Relaxed structures: Ti2Pt2GeSi

In Ti2Pt2GeSi, every Pt atom was replaced by Ni or Pd. Each began in the structure of Ti2Pt2GeSi, and the atoms and the lattice relaxed within its symmetry.

Ti2Pt2GeSi (R3m), relaxed in r2SCAN+rVV10 (our DFT code):
{"group": "R3m", "cell": {"a": 4.166, "c": 40.849}, "sites": [["Ge", "3a", 0, 0, 0.0006], ["Ge", "3a", 0, 0, 0.2497], ["Pt", "3a", 0, 0, 0.0639], ["Pt", "3a", 0, 0, 0.3126], ["Pt", "3a", 0, 0, 0.561], ["Pt", "3a", 0, 0, 0.8124], ["Si", "3a", 0, 0, 0.4995], ["Si", "3a", 0, 0, 0.7504], ["Ti", "3a", 0, 0, 0.1254], ["Ti", "3a", 0, 0, 0.3756], ["Ti", "3a", 0, 0, 0.6246], ["Ti", "3a", 0, 0, 0.8743]]}

Ti2Pt2GeSi (R3m), relaxed in B3LYP (our DFT code):
{"group": "R3m", "cell": {"a": 4.213, "c": 41.316}, "sites": [["Ge", "3a", 0, 0, 0.0006], ["Ge", "3a", 0, 0, 0.2497], ["Pt", "3a", 0, 0, 0.064], ["Pt", "3a", 0, 0, 0.3126], ["Pt", "3a", 0, 0, 0.5609], ["Pt", "3a", 0, 0, 0.8124], ["Si", "3a", 0, 0, 0.4995], ["Si", "3a", 0, 0, 0.7504], ["Ti", "3a", 0, 0, 0.1254], ["Ti", "3a", 0, 0, 0.3757], ["Ti", "3a", 0, 0, 0.6246], ["Ti", "3a", 0, 0, 0.8742]]}

Ti2Ni2GeSi (R3m), relaxed in HSE06 (our DFT code):
{"group": "R3m", "cell": {"a": 3.935, "c": 38.554}, "sites": [["Ge", "3a", 0, 0, 0.7504], ["Ge", "3a", 0, 0, 0.9996], ["Ni", "3a", 0, 0, 0.1876], ["Ni", "3a", 0, 0, 0.4388], ["Ni", "3a", 0, 0, 0.6874], ["Ni", "3a", 0, 0, 0.9362], ["Si", "3a", 0, 0, 0.2496], ["Si", "3a", 0, 0, 0.5004], ["Ti", "3a", 0, 0, 0.1259], ["Ti", "3a", 0, 0, 0.3753], ["Ti", "3a", 0, 0, 0.6241], ["Ti", "3a", 0, 0, 0.8747]]}

Ti2Ni2GeSi (R3m), relaxed in PBEsol (our DFT code):
{"group": "R3m", "cell": {"a": 3.927, "c": 38.495}, "sites": [["Ge", "3a", 0, 0, 0.0004], ["Ge", "3a", 0, 0, 0.2496], ["Ni", "3a", 0, 0, 0.0637], ["Ni", "3a", 0, 0, 0.3126], ["Ni", "3a", 0, 0, 0.5612], ["Ni", "3a", 0, 0, 0.8124], ["Si", "3a", 0, 0, 0.4996], ["Si", "3a", 0, 0, 0.7504], ["Ti", "3a", 0, 0, 0.1253], ["Ti", "3a", 0, 0, 0.3758], ["Ti", "3a", 0, 0, 0.6247], ["Ti", "3a", 0, 0, 0.8742]]}

Ti2Ni2GeSi (R3m), relaxed in r2SCAN (our DFT code):
{"group": "R3m", "cell": {"a": 3.945, "c": 38.669}, "sites": [["Ge", "3a", 0, 0, 0.7504], ["Ge", "3a", 0, 0, 0.9996], ["Ni", "3a", 0, 0, 0.1876], ["Ni", "3a", 0, 0, 0.4389], ["Ni", "3a", 0, 0, 0.6874], ["Ni", "3a", 0, 0, 0.9362], ["Si", "3a", 0, 0, 0.2496], ["Si", "3a", 0, 0, 0.5003], ["Ti", "3a", 0, 0, 0.1258], ["Ti", "3a", 0, 0, 0.3753], ["Ti", "3a", 0, 0, 0.6242], ["Ti", "3a", 0, 0, 0.8747]]}

Ti2Ni2GeSi (R3m), relaxed in LDA (VASP):
{"group": "R3m", "cell": {"a": 3.898, "c": 38.206}, "sites": [["Ge", "3a", 0, 0, 0.0004], ["Ge", "3a", 0, 0, 0.2496], ["Ni", "3a", 0, 0, 0.0638], ["Ni", "3a", 0, 0, 0.3126], ["Ni", "3a", 0, 0, 0.5611], ["Ni", "3a", 0, 0, 0.8124], ["Si", "3a", 0, 0, 0.4996], ["Si", "3a", 0, 0, 0.7504], ["Ti", "3a", 0, 0, 0.1253], ["Ti", "3a", 0, 0, 0.3758], ["Ti", "3a", 0, 0, 0.6247], ["Ti", "3a", 0, 0, 0.8742]]}

Ti2Ni2GeSi (R3m), relaxed in r2SCAN+rVV10 (our DFT code):
{"group": "R3m", "cell": {"a": 3.936, "c": 38.575}, "sites": [["Ge", "3a", 0, 0, 0.0004], ["Ge", "3a", 0, 0, 0.2496], ["Ni", "3a", 0, 0, 0.0637], ["Ni", "3a", 0, 0, 0.3126], ["Ni", "3a", 0, 0, 0.5612], ["Ni", "3a", 0, 0, 0.8124], ["Si", "3a", 0, 0, 0.4997], ["Si", "3a", 0, 0, 0.7504], ["Ti", "3a", 0, 0, 0.1253], ["Ti", "3a", 0, 0, 0.3758], ["Ti", "3a", 0, 0, 0.6247], ["Ti", "3a", 0, 0, 0.8742]]}

Ti2Pd2GeSi (R3m), relaxed in HSE06 (our DFT code):
{"group": "R3m", "cell": {"a": 4.144, "c": 40.62}, "sites": [["Ge", "3a", 0, 0, 0.7502], ["Ge", "3a", 0, 0, 0.9994], ["Pd", "3a", 0, 0, 0.1876], ["Pd", "3a", 0, 0, 0.4388], ["Pd", "3a", 0, 0, 0.6874], ["Pd", "3a", 0, 0, 0.9362], ["Si", "3a", 0, 0, 0.2497], ["Si", "3a", 0, 0, 0.5005], ["Ti", "3a", 0, 0, 0.1257], ["Ti", "3a", 0, 0, 0.3754], ["Ti", "3a", 0, 0, 0.6243], ["Ti", "3a", 0, 0, 0.8746]]}

Ti2Pd2GeSi (R3m), relaxed in PBEsol (our DFT code):
{"group": "R3m", "cell": {"a": 4.134, "c": 40.528}, "sites": [["Ge", "3a", 0, 0, 0.7502], ["Ge", "3a", 0, 0, 0.9994], ["Pd", "3a", 0, 0, 0.1876], ["Pd", "3a", 0, 0, 0.4389], ["Pd", "3a", 0, 0, 0.6874], ["Pd", "3a", 0, 0, 0.9362], ["Si", "3a", 0, 0, 0.2497], ["Si", "3a", 0, 0, 0.5005], ["Ti", "3a", 0, 0, 0.1257], ["Ti", "3a", 0, 0, 0.3754], ["Ti", "3a", 0, 0, 0.6244], ["Ti", "3a", 0, 0, 0.8746]]}

Ti2Pd2GeSi (R3m), relaxed in LDA (VASP):
{"group": "R3m", "cell": {"a": 4.107, "c": 40.267}, "sites": [["Ge", "3a", 0, 0, 0.0006], ["Ge", "3a", 0, 0, 0.2498], ["Pd", "3a", 0, 0, 0.0638], ["Pd", "3a", 0, 0, 0.3126], ["Pd", "3a", 0, 0, 0.5612], ["Pd", "3a", 0, 0, 0.8124], ["Si", "3a", 0, 0, 0.4995], ["Si", "3a", 0, 0, 0.7503], ["Ti", "3a", 0, 0, 0.1254], ["Ti", "3a", 0, 0, 0.3756], ["Ti", "3a", 0, 0, 0.6246], ["Ti", "3a", 0, 0, 0.8743]]}

Ti2Pd2GeSi (R3m), relaxed in r2SCAN+rVV10 (our DFT code):
{"group": "R3m", "cell": {"a": 4.145, "c": 40.643}, "sites": [["Ge", "3a", 0, 0, 0.7502], ["Ge", "3a", 0, 0, 0.9994], ["Pd", "3a", 0, 0, 0.1876], ["Pd", "3a", 0, 0, 0.4388], ["Pd", "3a", 0, 0, 0.6874], ["Pd", "3a", 0, 0, 0.9362], ["Si", "3a", 0, 0, 0.2497], ["Si", "3a", 0, 0, 0.5005], ["Ti", "3a", 0, 0, 0.1257], ["Ti", "3a", 0, 0, 0.3754], ["Ti", "3a", 0, 0, 0.6244], ["Ti", "3a", 0, 0, 0.8746]]}

Ti2Pd2GeSi (R3m), relaxed in B3LYP (our DFT code):
{"group": "R3m", "cell": {"a": 4.194, "c": 41.124}, "sites": [["Ge", "3a", 0, 0, 0.7502], ["Ge", "3a", 0, 0, 0.9994], ["Pd", "3a", 0, 0, 0.1876], ["Pd", "3a", 0, 0, 0.439], ["Pd", "3a", 0, 0, 0.6874], ["Pd", "3a", 0, 0, 0.9361], ["Si", "3a", 0, 0, 0.2497], ["Si", "3a", 0, 0, 0.5005], ["Ti", "3a", 0, 0, 0.1258], ["Ti", "3a", 0, 0, 0.3754], ["Ti", "3a", 0, 0, 0.6243], ["Ti", "3a", 0, 0, 0.8746]]}

Ti2Ni2GeSi (R3m), held on the lattice of Ti2Pt2GeSi, relaxed in HSE06 (our DFT code):
{"group": "R3m", "cell": {"a": 4.164, "c": 40.819}, "sites": [["Ge", "3a", 0, 0, 0.0004], ["Ge", "3a", 0, 0, 0.2494], ["Ni", "3a", 0, 0, 0.064], ["Ni", "3a", 0, 0, 0.3126], ["Ni", "3a", 0, 0, 0.5609], ["Ni", "3a", 0, 0, 0.8123], ["Si", "3a", 0, 0, 0.4997], ["Si", "3a", 0, 0, 0.7506], ["Ti", "3a", 0, 0, 0.1253], ["Ti", "3a", 0, 0, 0.3761], ["Ti", "3a", 0, 0, 0.6248], ["Ti", "3a", 0, 0, 0.8739]]}

Ti2Ni2GeSi (R3m), held on the lattice of Ti2Pt2GeSi, relaxed in PBEsol (our DFT code):
{"group": "R3m", "cell": {"a": 4.157, "c": 40.761}, "sites": [["Ge", "3a", 0, 0, 0.0003], ["Ge", "3a", 0, 0, 0.2494], ["Ni", "3a", 0, 0, 0.064], ["Ni", "3a", 0, 0, 0.3126], ["Ni", "3a", 0, 0, 0.5609], ["Ni", "3a", 0, 0, 0.8123], ["Si", "3a", 0, 0, 0.4997], ["Si", "3a", 0, 0, 0.7506], ["Ti", "3a", 0, 0, 0.1253], ["Ti", "3a", 0, 0, 0.3761], ["Ti", "3a", 0, 0, 0.6248], ["Ti", "3a", 0, 0, 0.8739]]}

Ti2Ni2GeSi (R3m), held on the lattice of Ti2Pt2GeSi, relaxed in r2SCAN (our DFT code):
{"group": "R3m", "cell": {"a": 4.176, "c": 40.949}, "sites": [["Ge", "3a", 0, 0, 0.0003], ["Ge", "3a", 0, 0, 0.2494], ["Ni", "3a", 0, 0, 0.0641], ["Ni", "3a", 0, 0, 0.3126], ["Ni", "3a", 0, 0, 0.5608], ["Ni", "3a", 0, 0, 0.8123], ["Si", "3a", 0, 0, 0.4998], ["Si", "3a", 0, 0, 0.7507], ["Ti", "3a", 0, 0, 0.1253], ["Ti", "3a", 0, 0, 0.3761], ["Ti", "3a", 0, 0, 0.6248], ["Ti", "3a", 0, 0, 0.8739]]}

Ti2Ni2GeSi (R3m), held on the lattice of Ti2Pt2GeSi, relaxed in LDA (VASP):
{"group": "R3m", "cell": {"a": 4.136, "c": 40.558}, "sites": [["Ge", "3a", 0, 0, 0.0003], ["Ge", "3a", 0, 0, 0.2494], ["Ni", "3a", 0, 0, 0.064], ["Ni", "3a", 0, 0, 0.3126], ["Ni", "3a", 0, 0, 0.5609], ["Ni", "3a", 0, 0, 0.8124], ["Si", "3a", 0, 0, 0.4997], ["Si", "3a", 0, 0, 0.7506], ["Ti", "3a", 0, 0, 0.1253], ["Ti", "3a", 0, 0, 0.3761], ["Ti", "3a", 0, 0, 0.6248], ["Ti", "3a", 0, 0, 0.874]]}

Ti2Ni2GeSi (R3m), held on the lattice of Ti2Pt2GeSi, relaxed in r2SCAN+rVV10 (our DFT code):
{"group": "R3m", "cell": {"a": 4.166, "c": 40.849}, "sites": [["Ge", "3a", 0, 0, 0.7506], ["Ge", "3a", 0, 0, 0.9997], ["Ni", "3a", 0, 0, 0.1876], ["Ni", "3a", 0, 0, 0.4391], ["Ni", "3a", 0, 0, 0.6874], ["Ni", "3a", 0, 0, 0.936], ["Si", "3a", 0, 0, 0.2494], ["Si", "3a", 0, 0, 0.5002], ["Ti", "3a", 0, 0, 0.126], ["Ti", "3a", 0, 0, 0.3752], ["Ti", "3a", 0, 0, 0.624], ["Ti", "3a", 0, 0, 0.8747]]}
